Relaxed structures: CoPtNi2Si4

In CoPtNi2Si4, a fraction x of the Co atoms was replaced by Ru. Every composition used one cell of 16 atoms with 2 of these sites, and the atoms and the lattice relaxed.

CoRuPt2Ni4Si8 (Cm), relaxed in PBEsol (VASP):
{"group": "Cm", "cell": {"a": 10.545, "b": 6.577, "c": 7.918, "beta": 131.57}, "sites": [["Co", "2a", 0.3489, 0, 0.7011], ["Ni", "2a", 0.1458, 0.5, 0.8077], ["Ni", "2a", 0.1515, 0, 0.8078], ["Ni", "4b", 0.3472, 0.247, 0.191], ["Pt", "4b", 0.1535, 0.2418, 0.3044], ["Ru", "2a", 0.3433, 0.5, 0.6917], ["Si", "2a", 0.3795, 0.5, 0.4262], ["Si", "2a", 0.3836, 0, 0.4379], ["Si", "2a", 0.4319, 0.5, 0.0579], ["Si", "2a", 0.4377, 0, 0.0606], ["Si", "4b", 0.0517, 0.2537, 0.9184], ["Si", "4b", 0.1365, 0.2462, 0.5908]]}

RuPtNi2Si4 (Pm), relaxed in r2SCAN (VASP):
{"group": "Pm", "cell": {"a": 5.405, "b": 3.179, "c": 6.129, "beta": 90.43}, "sites": [["Ni", "1a", 0.0024, 0, 0.8053], ["Ni", "1b", 0.9938, 0.5, 0.1921], ["Pt", "1a", 0.4993, 0, 0.7018], ["Ru", "1b", 0.4974, 0.5, 0.3025], ["Si", "1a", 0.1755, 0, 0.4247], ["Si", "1a", 0.6934, 0, 0.0663], ["Si", "1b", 0.308, 0.5, 0.9433], ["Si", "1b", 0.8301, 0.5, 0.564]]}

RuPtNi2Si4 (Pm), relaxed in PBEsol (VASP):
{"group": "Pm", "cell": {"a": 5.409, "b": 3.153, "c": 6.112, "beta": 90.52}, "sites": [["Ni", "1a", 0.0036, 0, 0.807], ["Ni", "1b", 0.9927, 0.5, 0.1905], ["Pt", "1a", 0.5005, 0, 0.7005], ["Ru", "1b", 0.4968, 0.5, 0.3034], ["Si", "1a", 0.1761, 0, 0.4241], ["Si", "1a", 0.6937, 0, 0.0661], ["Si", "1b", 0.307, 0.5, 0.9438], ["Si", "1b", 0.8296, 0.5, 0.5645]]}
